Lu3O (P63/mcm)

Lu3O was derived from Sc3O (P63/mcm) by replacing Sc by Lu.

Method
We optimised the atoms and lattice with plane-wave PBEsol in our DFT code, keeping the symmetry. For comparison we relaxed it with the hybrid HSE06 (our DFT code), the hybrid HSE12s+SOC (our DFT code) and the machine-learned potential SevenNet-0.

Computing times, on virtual CPUs of a shared AMD EPYC server
Method | k-points | One run
PBEsol (our DFT code) | 8×8×8 | 51 s on 1 CPU
r2SCAN (our DFT code) | 8×8×8 | 43 s on 1 CPU
TM (VASP) | 8×8×8 | not given
HSE06 (our DFT code) | 7×7×7 | 60 s on 12 CPUs
HSE12s+SOC (our DFT code) | 7×7×7 | 7 min on 16 CPUs
SevenNet-0 | n/a | under 1 s on 1 CPU
One run is the wall time to compute the 8-atom cell from scratch, at fixed geometry with those k-points, plus any analysis of its bands, orbitals and charges, which differs between methods.

HSE06 tends to make a metal's bands too wide and its moments too large, so a GGA is often nearer to measurement. HSE12s+SOC tends to make a metal's bands too wide and its moments too large, so a GGA is often nearer to measurement. HSE12s is a refit of the screened hybrid HSE06, with more exact exchange of half the range. The density of states is a broadened average over interpolated bands, and can be 20% or more from the value at the Fermi level itself.

Structure
The crystal is hexagonal (P63/mcm). Its primitive cell in fractional coordinates:
a, b, c = 5.915, 5.915, 5.472 Å; α, β, γ = 90°, 90°, 120°
O 0 0 0
O 0 0 0.5
Lu 0.3218 0 0.25
Lu 0.6782 0 0.75
Lu 0.3218 0.3218 0.75
Lu 0.6782 0.6782 0.25
Lu 0 0.3218 0.25
Lu 0 0.6782 0.75

Properties
Property | Method and value
Formation energy (eV/atom) | PBEsol gives −1.421, HSE06 gives −1.416, SevenNet-0 gives −1.599
Volume per atom (Å³) | PBEsol gives 20.73, HSE06 gives 22.08, HSE12s+SOC gives 22.16, SevenNet-0 gives 23.11
Bulk modulus (GPa) | PBEsol gives 76, HSE06 gives 73, SevenNet-0 gives 185
Density of states at E_F (states/eV per atom) | PBEsol gives 0.90, HSE06 gives 0.67, HSE12s+SOC gives 0.76
Shear modulus (GPa) | PBEsol gives 48, HSE06 gives 45, SevenNet-0 gives 52
Debye temperature from elasticity (K) | PBEsol gives 253, HSE06 gives 248, SevenNet-0 gives 272

It has no band gap in PBEsol, and the states at the Fermi level are mainly Lu d. It has none in HSE06 or HSE12s+SOC either.

Stability
At 0 K, PBEsol finds no imaginary vibration at the zone centre, though SevenNet-0 finds it unstable, with imaginary vibration at the zone centre (down to 249i cm⁻¹).